Relaxed structures: Fe5CoPd2Ni2

The amount of Mn in Fe5CoPd2Ni2 was varied, by putting it in place of one Fe atom (next to 4 Co, 4 Fe and 4 Ni) in cells of 40, 20 and 10 atoms. In each cell the atoms and the lattice relaxed.

Fe5CoPd2Ni2 (P4/mmm), spin-polarized, relaxed in AM05 (VASP):
{"group": "P4/mmm", "cell": {"a": 2.591, "c": 17.493}, "sites": [["Co", "1d", 0.5, 0.5, 0.5], ["Fe", "1a", 0, 0, 0], ["Fe", "2g", 0, 0, 0.2176], ["Fe", "2g", 0, 0, 0.4084], ["Ni", "2h", 0.5, 0.5, 0.3136], ["Pd", "2h", 0.5, 0.5, 0.109]]}

Fe5CoPd2Ni2 (P4/mmm), spin-polarized, relaxed in MS-PBEl (VASP):
{"group": "P4/mmm", "cell": {"a": 2.661, "c": 17.256}, "sites": [["Co", "1d", 0.5, 0.5, 0.5], ["Fe", "1a", 0, 0, 0], ["Fe", "2g", 0, 0, 0.2194], ["Fe", "2g", 0, 0, 0.4104], ["Ni", "2h", 0.5, 0.5, 0.3177], ["Pd", "2h", 0.5, 0.5, 0.1096]]}

Mn substituting for Fe (next to 4 Co, 4 Fe and 4 Ni) in Fe5CoPd2Ni2 (P4/mmm), 5% Mn, spin-polarized, relaxed in PBEsol (our DFT code):
{"group": "I4mm", "cell": {"a": 5.249, "c": 34.487}, "sites": [["Co", "8c", 0.2494, 0.2494, 0.7504], ["Fe", "2a", 0, 0, 0.1097], ["Fe", "2a", 0, 0, 0.295], ["Fe", "2a", 0, 0, 0.3906], ["Fe", "2a", 0, 0, 0.5], ["Fe", "2a", 0, 0, 0.609], ["Fe", "2a", 0, 0, 0.705], ["Fe", "2a", 0, 0, 0.7952], ["Fe", "2a", 0, 0, 0.8906], ["Fe", "2a", 0, 0, 0.9999], ["Fe", "4b", 0, 0.5, 0.1093], ["Fe", "4b", 0, 0.5, 0.2052], ["Fe", "4b", 0, 0.5, 0.2953], ["Fe", "4b", 0, 0.5, 0.3906], ["Fe", "4b", 0, 0.5, 0.5], ["Mn", "2a", 0, 0, 0.2041], ["Ni", "8c", 0.2478, 0.2478, 0.6574], ["Ni", "8c", 0.2499, 0.2499, 0.3424], ["Pd", "8c", 0.2498, 0.2498, 0.0547], ["Pd", "8c", 0.25, 0.25, 0.4452]]}

Mn substituting for Fe (next to 4 Co, 4 Fe and 4 Ni) in Fe5CoPd2Ni2 (P4/mmm), 5% Mn, spin-polarized, relaxed in r2SCAN (our DFT code):
{"group": "I4mm", "cell": {"a": 5.39, "c": 34.069}, "sites": [["Co", "8c", 0.2487, 0.2487, 0.7506], ["Fe", "2a", 0, 0, 0.1107], ["Fe", "2a", 0, 0, 0.2942], ["Fe", "2a", 0, 0, 0.3897], ["Fe", "2a", 0, 0, 0.5], ["Fe", "2a", 0, 0, 0.6099], ["Fe", "2a", 0, 0, 0.7057], ["Fe", "2a", 0, 0, 0.7947], ["Fe", "2a", 0, 0, 0.8896], ["Fe", "2a", 0, 0, 0.9999], ["Fe", "4b", 0, 0.5, 0.1103], ["Fe", "4b", 0, 0.5, 0.2058], ["Fe", "4b", 0, 0.5, 0.2946], ["Fe", "4b", 0, 0.5, 0.3896], ["Fe", "4b", 0, 0.5, 0.4999], ["Mn", "2a", 0, 0, 0.2044], ["Ni", "8c", 0.2466, 0.2466, 0.6594], ["Ni", "8c", 0.2497, 0.2497, 0.3402], ["Pd", "8c", 0.2498, 0.2498, 0.055], ["Pd", "8c", 0.25, 0.25, 0.4449]]}

Mn substituting for Fe (next to 4 Co, 4 Fe and 4 Ni) in Fe5CoPd2Ni2 (P4/mmm), 10% Mn, spin-polarized, relaxed in PBEsol (our DFT code):
20
Lattice="-2.6311 2.6311 0 -2.6311 -2.6311 0 2.6311 0 17.1927" pbc="T T T"
Pd -1.316 -1.316 1.878
Pd -1.316 1.316 1.878
Fe -2.631 0 3.754
Fe 0 0 3.758
Ni -1.316 -1.316 5.408
Ni -1.316 1.316 5.408
Mn 0 0 7.024
Fe -2.631 0 7.07
Co -1.316 -1.316 8.622
Co -1.316 1.316 8.622
Fe 0 0 10.142
Fe -2.631 0 10.158
Ni -1.316 -1.316 11.772
Ni -1.316 1.316 11.772
Fe -2.631 0 13.431
Fe 0 0 13.429
Pd -1.316 -1.316 15.307
Pd -1.316 1.316 15.307
Fe 0 0 17.189
Fe 2.631 0 17.19

Mn substituting for Fe (next to 4 Co, 4 Fe and 4 Ni) in Fe5CoPd2Ni2 (P4/mmm), 10% Mn, spin-polarized, relaxed in r2SCAN (our DFT code):
20
Lattice="-2.7091 2.7091 0 -2.7091 -2.7091 0 2.7091 0 16.9277" pbc="T T T"
Pd -1.355 -1.355 1.86
Pd -1.355 1.355 1.86
Fe -2.709 0 3.733
Fe 0 0 3.739
Ni -1.355 -1.355 5.393
Ni -1.355 1.355 5.393
Mn 0 0 6.927
Fe -2.709 0 6.978
Co -1.355 -1.355 8.499
Co -1.355 1.355 8.499
Fe -2.709 0 9.983
Fe 0 0 9.968
Ni -1.355 -1.355 11.513
Ni -1.355 1.355 11.513
Fe -2.709 0 13.188
Fe 0 0 13.189
Pd -1.355 -1.355 15.061
Pd -1.355 1.355 15.061
Fe -2.709 0 16.922
Fe 0 0 16.925

Mn substituting for Fe (next to 4 Co, 4 Fe and 4 Ni) in Fe5CoPd2Ni2 (P4/mmm), 20% Mn, spin-polarized, relaxed in PBEsol (our DFT code):
10
Lattice="2.6527 0 0 0 2.6527 0 0 0 17.0139" pbc="T T T"
Pd 1.326 1.326 1.861
Fe 0 0 3.728
Ni 1.326 1.326 5.368
Mn 0 0 6.975
Co 1.326 1.326 8.545
Fe 0 0 10.039
Ni 1.326 1.326 11.633
Fe 0 0 13.278
Pd 1.326 1.326 15.141
Fe 0 0 17.009

Mn substituting for Fe (next to 4 Co, 4 Fe and 4 Ni) in Fe5CoPd2Ni2 (P4/mmm), 20% Mn, spin-polarized, relaxed in AM05 (VASP):
10
Lattice="2.6521 0 0 0 2.6521 0 0 0 16.9601" pbc="T T T"
Pd 1.326 1.326 1.855
Fe 0 0 3.714
Ni 1.326 1.326 5.347
Mn 0 0 6.953
Co 1.326 1.326 8.522
Fe 0 0 10.007
Ni 1.326 1.326 11.598
Fe 0 0 13.237
Pd 1.326 1.326 15.092
Fe 0 0 16.955

Mn substituting for Fe (next to 4 Co, 4 Fe and 4 Ni) in Fe5CoPd2Ni2 (P4/mmm), 20% Mn, spin-polarized, relaxed in r2SCAN (our DFT code):
10
Lattice="2.7371 0 0 0 2.7371 0 0 0 16.7254" pbc="T T T"
Pd 1.369 1.369 1.834
Fe 0 0 3.691
Ni 1.369 1.369 5.302
Mn 0 0 6.868
Co 1.369 1.369 8.459
Fe 0 0 9.866
Ni 1.369 1.369 11.357
Fe 0 0 13.023
Pd 1.369 1.369 14.875
Fe 0 0 16.714

Mn substituting for Fe (next to 4 Co, 4 Fe and 4 Ni) in Fe5CoPd2Ni2 (P4/mmm), 20% Mn, spin-polarized, relaxed in MS-PBEl (VASP):
10
Lattice="2.7126 0 0 0 2.7126 0 0 0 16.8671" pbc="T T T"
Pd 1.356 1.356 1.852
Fe 0 0 3.713
Ni 1.356 1.356 5.347
Mn 0 0 6.911
Co 1.356 1.356 8.506
Fe 0 0 9.944
Ni 1.356 1.356 11.472
Fe 0 0 13.149
Pd 1.356 1.356 15.01
Fe 0 0 16.863
